Relaxed structures: Ag

Films of Ag with (001) faces were cut to different thicknesses. Each has the bulk's composition, and bare surfaces. The in-plane lattice was held at the bulk's, and all atoms relaxed.

The (001) surface of Ag (Fm-3m), 6.1 Å film, relaxed in PBEsol (GPAW):
3
Lattice="2.8646 0 0 0 2.8646 0 0 0 17.053" pbc="T T F"
Ag 1.432 1.432 6.534
Ag 0 0 8.526
Ag 1.432 1.432 10.519

The (001) surface of Ag (Fm-3m), 8.1 Å film, relaxed in PBEsol (GPAW):
4
Lattice="2.8646 0 0 0 2.8646 0 0 0 19.0794" pbc="T T F"
Ag 1.432 1.432 6.526
Ag 0 0 8.519
Ag 1.432 1.432 10.56
Ag 0 0 12.554

The (001) surface of Ag (Fm-3m), 10.1 Å film, relaxed in PBEsol (GPAW):
5
Lattice="2.8646 0 0 0 2.8646 0 0 0 21.1059" pbc="T T F"
Ag 1.432 1.432 6.538
Ag 0 0 8.523
Ag 1.432 1.432 10.553
Ag 0 0 12.583
Ag 1.432 1.432 14.568

The (001) surface of Ag (Fm-3m), 12.2 Å film, relaxed in PBEsol (GPAW):
6
Lattice="2.8646 0 0 0 2.8646 0 0 0 23.1324" pbc="T T F"
Ag 1.432 1.432 6.541
Ag 0 0 8.528
Ag 1.432 1.432 10.555
Ag 0 0 12.578
Ag 1.432 1.432 14.605
Ag 0 0 16.592
